Relaxed structures: Ga8PAs7

In Ga8PAs7, one Ga atom in 16 (site 3 of 4) was replaced by Al, Cd or In. All runs used one cell of 32 atoms, in which the atoms and the lattice relaxed.

Ga8PAs7 (P2), relaxed in r2SCAN:
{"group": "P2", "cell": {"a": 7.974, "b": 5.639, "c": 8.915, "beta": 116.56}, "sites": [["As", "1c", 0.5, 0.2502, 0], ["As", "2e", 0.1235, 0.75, 0.7519], ["As", "2e", 0.25, 0.2502, 0.5], ["As", "2e", 0.3716, 0.75, 0.2481], ["Ga", "1b", 0, 0.9981, 0.5], ["Ga", "1d", 0.5, 0.9981, 0.5], ["Ga", "2e", 0.1221, 0.4922, 0.2442], ["Ga", "2e", 0.2444, 0.0062, 0], ["Ga", "2e", 0.3755, 0.5035, 0.751], ["P", "1a", 0, 0.2495, 0]]}

Ga8PAs7 (P2), relaxed in PBEsol:
{"group": "P2", "cell": {"a": 7.962, "b": 5.63, "c": 8.901, "beta": 116.55}, "sites": [["As", "1c", 0.5, 0.25, 0], ["As", "2e", 0.1233, 0.75, 0.752], ["As", "2e", 0.2501, 0.2503, 0.5002], ["As", "2e", 0.3713, 0.75, 0.248], ["Ga", "1b", 0, 0.998, 0.5], ["Ga", "1d", 0.5, 0.998, 0.5], ["Ga", "2e", 0.122, 0.4917, 0.244], ["Ga", "2e", 0.2442, 0.0065, 0], ["Ga", "2e", 0.3756, 0.5038, 0.7511], ["P", "1a", 0, 0.2495, 0]]}

Ga8PAs7 (P2), relaxed in r2SCAN+D4:
{"group": "P2", "cell": {"a": 7.941, "b": 5.616, "c": 8.878, "beta": 116.56}, "sites": [["As", "1c", 0.5, 0.2502, 0], ["As", "2e", 0.1234, 0.75, 0.7519], ["As", "2e", 0.2501, 0.2502, 0.5002], ["As", "2e", 0.3715, 0.75, 0.2481], ["Ga", "1b", 0, 0.998, 0.5], ["Ga", "1d", 0.5, 0.9981, 0.5], ["Ga", "2e", 0.1221, 0.492, 0.2442], ["Ga", "2e", 0.2444, 0.0062, 0], ["Ga", "2e", 0.3755, 0.5037, 0.751], ["P", "1a", 0, 0.2495, 0]]}

Al substituting for Ga (site 3 of 4) in Ga8PAs7 (P2), 1 in 16, relaxed in r2SCAN:
32
Lattice="3.9876 -7.9759 0.0001 7.9758 0.0002 5.6398 -7.9758 -0.0004 5.6398" pbc="T T T"
Ga 1.993 -3.99 0.012
As 2.013 -5.997 1.412
As 1.974 -1.979 1.41
Ga -0.001 -5.988 2.801
Ga 3.987 -1.988 2.799
Ga 3.988 -6.03 2.864
Ga 0 -1.948 2.864
As -0.001 -7.975 4.228
As 0 -3.987 4.23
As 3.989 -3.99 4.228
P 0 -0.001 4.233
As 3.988 -0.001 4.227
Ga -2.037 -7.974 5.607
Ga 10.012 -7.974 5.607
Ga -1.996 -3.988 5.649
Ga 1.996 -3.988 5.649
Ga -1.952 -0.001 5.603
Ga 1.952 -0.001 5.603
Ga 5.982 -3.99 5.652
As 2.012 -5.997 7.049
As -1.974 -1.98 7.05
As 1.974 -1.98 7.049
As 6.002 -1.98 7.05
As -2.012 -5.996 7.051
As 5.962 -5.998 7.05
Ga 0.001 -5.991 8.443
Ga 3.989 -1.985 8.438
Ga 3.987 -6.026 8.503
Al 0 -1.946 8.503
P 3.988 -7.973 9.874
As 0 -3.988 9.868
As 3.987 -3.987 9.868

Al substituting for Ga (site 3 of 4) in Ga8PAs7 (P2), 1 in 16, relaxed in PBEsol:
32
Lattice="3.9815 -7.9647 0.0001 7.9642 0.0005 5.6319 -7.9642 -0.0006 5.6318" pbc="T T T"
Ga 1.991 -3.985 0.013
As 2.011 -5.989 1.411
As 1.969 -1.976 1.408
Ga -0.002 -5.98 2.795
Ga 3.98 -1.984 2.793
Ga 3.983 -6.024 2.862
Ga 0 -1.944 2.863
As -0.001 -7.964 4.222
As -0.001 -3.983 4.223
As 3.983 -3.983 4.221
As 7.964 -3.985 4.224
P 0 -0.001 4.227
As 3.983 -0.002 4.222
Ga -2.036 -7.963 5.598
Ga 9.999 -7.963 5.598
Ga -1.994 -3.983 5.641
Ga 1.993 -3.983 5.641
Ga 5.973 -3.985 5.645
Ga -1.947 0 5.594
Ga 1.947 -0.001 5.593
As -2.011 -5.988 7.041
As 2.011 -5.989 7.039
As 5.951 -5.99 7.04
As -1.971 -1.976 7.038
As 1.971 -1.976 7.038
As 5.995 -1.976 7.04
Ga 0.001 -5.984 8.428
Ga 3.984 -1.981 8.425
Ga 3.981 -6.018 8.494
Al 0 -1.942 8.495
P 3.981 -7.959 9.863
As 3.981 -3.979 9.853

Al substituting for Ga (site 3 of 4) in Ga8PAs7 (P2), 1 in 16, relaxed in r2SCAN+D4:
32
Lattice="3.9714 -7.9436 0.0001 7.9435 0.0002 5.617 -7.9435 -0.0004 5.617" pbc="T T T"
Ga 1.985 -3.974 0.012
As 2.005 -5.973 1.407
As 1.965 -1.971 1.404
Ga -0.001 -5.964 2.789
Ga 3.97 -1.98 2.787
Ga 3.972 -6.006 2.853
Ga 0 -1.94 2.853
As -0.001 -7.943 4.211
As 0 -3.972 4.212
As 3.973 -3.973 4.21
P 0 -0.001 4.216
As 3.972 -0.002 4.211
Ga -2.029 -7.942 5.585
Ga 9.972 -7.942 5.584
Ga -1.988 -3.972 5.626
Ga 1.988 -3.972 5.626
Ga 5.958 -3.974 5.629
Ga -1.944 -0.001 5.581
Ga 1.944 -0.001 5.58
As -2.005 -5.972 7.023
As 2.005 -5.973 7.021
As 5.937 -5.974 7.022
As -1.966 -1.971 7.021
As 1.966 -1.972 7.021
As 5.978 -1.971 7.021
Ga 0.001 -5.967 8.408
Ga 3.973 -1.977 8.404
Ga 3.971 -6.001 8.469
Al 0 -1.938 8.47
P 3.971 -7.941 9.835
As 0 -3.972 9.829
As 3.97 -3.97 9.827

Cd substituting for Ga (site 3 of 4) in Ga8PAs7 (P2), 1 in 16, relaxed in r2SCAN:
32
Lattice="4.0003 -8.0233 -0.0056 7.9972 0.0022 5.6562 -7.9982 0.0051 5.6576" pbc="T T T"
Ga 2 -4.031 0.032
As 1.959 -1.986 1.403
As 2.016 -6.028 1.455
Ga -0.023 -5.996 2.812
Ga 3.985 -2.02 2.784
Ga 4.021 -6.089 2.871
Ga 0 -1.958 2.877
As -0.024 -7.999 4.211
As -0.005 -3.999 4.248
As 4.026 -4.036 4.213
As 4.022 -0.029 4.22
As 8.005 -4.111 4.302
P 0.004 -0.01 4.252
Ga -2.045 -7.985 5.637
Ga 10.041 -7.994 5.644
Ga 2.031 -4.016 5.643
Ga -1.984 0.001 5.599
Ga 1.982 -0.009 5.605
Ga -2.03 -4.004 5.65
Ga 6.004 -4.04 5.681
As -2.069 -1.989 6.991
As 2.066 -2.002 6.991
As 5.955 -6.052 7.078
As -1.99 -6.007 7.084
As 2.019 -6.033 7.051
As 6.038 -1.993 7.059
Ga 4.013 -1.973 8.44
Ga 0.025 -6.036 8.486
Ga 3.979 -6.038 8.544
Cd -0.001 -1.929 8.558
As 3.974 -3.978 9.871
P 3.993 -7.893 9.984

Cd substituting for Ga (site 3 of 4) in Ga8PAs7 (P2), 1 in 16, relaxed in PBEsol:
32
Lattice="3.9926 -8.0078 -0.0051 7.9816 0.0018 5.6455 -7.982 0.0051 5.6461" pbc="T T T"
Ga 1.997 -4.024 0.032
As 1.954 -1.982 1.4
As 2.013 -6.017 1.452
Ga -0.024 -5.984 2.804
Ga 3.978 -2.016 2.776
Ga 4.014 -6.08 2.868
Ga 0 -1.953 2.874
As -0.024 -7.984 4.204
As -0.004 -3.992 4.241
As 4.019 -4.027 4.203
P 0.004 -0.01 4.245
As 4.014 -0.03 4.212
As 7.99 -4.094 4.287
Ga -2.042 -7.97 5.625
Ga 10.022 -7.98 5.632
Ga -2.027 -3.996 5.64
Ga 2.029 -4.008 5.633
Ga -1.979 -0.001 5.586
Ga 1.977 -0.01 5.593
Ga 5.993 -4.032 5.67
As 2.017 -6.023 7.037
As -2.051 -1.984 6.985
As 2.05 -1.998 6.985
As 6.028 -1.99 7.045
As -1.986 -5.996 7.07
As 5.941 -6.042 7.064
Ga 4.004 -1.968 8.42
Ga 0.026 -6.024 8.468
Ga 3.97 -6.028 8.53
Cd 0 -1.923 8.546
As 3.966 -3.968 9.851
P 3.986 -7.887 9.96

Cd substituting for Ga (site 3 of 4) in Ga8PAs7 (P2), 1 in 16, relaxed in r2SCAN+D4:
32
Lattice="3.9835 -7.9907 -0.0057 7.9637 0.0024 5.6326 -7.9649 0.0051 5.6342" pbc="T T T"
Ga 1.993 -4.014 0.032
As 2.007 -6.004 1.449
As 1.951 -1.978 1.397
Ga -0.023 -5.971 2.799
Ga 3.968 -2.012 2.773
Ga 4.005 -6.065 2.859
Ga 0 -1.95 2.866
As -0.024 -7.966 4.194
As -0.005 -3.983 4.231
As 4.009 -4.019 4.194
P 0.004 -0.01 4.234
As 4.005 -0.029 4.202
As 7.972 -4.094 4.284
Ga -2.036 -7.953 5.614
Ga 9.997 -7.962 5.62
Ga -2.022 -3.989 5.627
Ga 2.023 -4 5.619
Ga -1.975 0.001 5.575
Ga 1.974 -0.008 5.581
Ga 5.979 -4.023 5.657
As 2.011 -6.009 7.021
As 5.929 -6.027 7.048
As -2.059 -1.981 6.962
As 2.056 -1.994 6.962
As 6.013 -1.985 7.029
As -1.981 -5.983 7.055
Ga 0.025 -6.012 8.45
Ga 3.996 -1.964 8.405
Ga 3.961 -6.013 8.508
Cd -0.001 -1.921 8.524
As 3.957 -3.961 9.829
P 3.976 -7.86 9.943

In substituting for Ga (site 3 of 4) in Ga8PAs7 (P2), 1 in 16, relaxed in r2SCAN:
32
Lattice="4.0052 -8.0154 -0.0023 8.0106 0.0018 5.6667 -8.0106 0.0015 5.6667" pbc="T T T"
Ga 2.019 -4.022 0.041
As 1.966 -1.984 1.415
As 2.021 -6.024 1.454
Ga -0.016 -5.997 2.816
Ga 3.976 -2.009 2.807
Ga 4.021 -6.076 2.878
Ga 0 -1.956 2.878
As -0.017 -7.995 4.228
As 4.023 -4.026 4.228
As 4.022 -0.016 4.235
As 8.015 -4.121 4.332
As -0.004 -3.998 4.253
P 0.004 -0.006 4.256
Ga 2.026 -7.998 5.599
Ga 5.983 -8.004 5.606
Ga 2.025 -4.024 5.645
Ga -2.033 -7.987 5.655
Ga 10.043 -7.992 5.662
Ga -2.024 -4.017 5.651
Ga 5.991 -4.028 5.701
As -2.089 -1.986 7.001
As 2.089 -1.993 7
As -2.005 -6.009 7.095
As 2.023 -6.026 7.069
As 5.971 -6.039 7.094
As 6.045 -1.989 7.081
Ga 0.016 -6.042 8.48
Ga 3.989 -6.03 8.545
In 0 -1.961 8.548
Ga 4.034 -1.978 8.473
As 3.988 -3.988 9.899
P 4.001 -7.901 10.002

In substituting for Ga (site 3 of 4) in Ga8PAs7 (P2), 1 in 16, relaxed in PBEsol:
32
Lattice="3.9982 -8.0024 -0.0024 7.9973 0.0021 5.6574 -7.9973 0.0012 5.6574" pbc="T T T"
Ga 2.017 -4.015 0.041
As 1.961 -1.98 1.412
As 2.019 -6.014 1.452
Ga -0.017 -5.987 2.809
Ga 3.97 -2.005 2.801
Ga 4.014 -6.069 2.876
Ga 0 -1.952 2.876
As -0.017 -7.982 4.221
As -0.005 -3.993 4.246
As 4.016 -4.018 4.22
P 0.004 -0.007 4.25
As 4.015 -0.015 4.228
As 8.002 -4.115 4.326
Ga -2.031 -7.975 5.644
Ga 2.025 -7.985 5.588
Ga 5.971 -7.99 5.595
Ga -2.021 -4.011 5.642
Ga 2.021 -4.018 5.636
Ga 10.027 -7.979 5.651
Ga 5.98 -4.02 5.692
As -2.083 -1.982 6.99
As 2.083 -1.989 6.99
As -2.003 -6.001 7.084
As 2.021 -6.017 7.057
As 5.959 -6.029 7.083
As 6.036 -1.985 7.069
Ga 0.016 -6.033 8.463
Ga 3.982 -6.023 8.534
In 0 -1.958 8.537
Ga 4.027 -1.973 8.458
As 3.981 -3.98 9.882
P 3.994 -7.89 9.985

In substituting for Ga (site 3 of 4) in Ga8PAs7 (P2), 1 in 16, relaxed in r2SCAN+D4:
32
Lattice="3.9888 -7.9828 -0.0024 7.9779 0.0018 5.6437 -7.978 0.0015 5.6438" pbc="T T T"
Ga 2.012 -4.006 0.041
As 2.013 -5.999 1.449
As 1.958 -1.976 1.409
Ga -0.017 -5.972 2.804
Ga 3.96 -2.001 2.795
Ga 4.005 -6.053 2.867
Ga 0 -1.948 2.867
As -0.017 -7.962 4.21
As -0.004 -3.982 4.236
As 4.007 -4.009 4.21
P 0.004 -0.007 4.239
As 4.006 -0.016 4.217
As 7.983 -4.106 4.316
Ga -2.024 -7.955 5.632
Ga 2.018 -7.966 5.575
Ga 5.959 -7.971 5.582
Ga 10.002 -7.96 5.639
Ga -2.016 -4.001 5.628
Ga 2.017 -4.008 5.621
Ga 5.966 -4.011 5.678
As 2.015 -6.002 7.04
As -2.081 -1.978 6.972
As 2.08 -1.985 6.972
As -1.997 -5.985 7.067
As 5.946 -6.014 7.066
As 6.02 -1.981 7.052
Ga 0.017 -6.018 8.444
Ga 4.018 -1.969 8.439
Ga 3.973 -6.006 8.511
In 0 -1.954 8.514
As 3.971 -3.971 9.858
P 3.984 -7.868 9.963
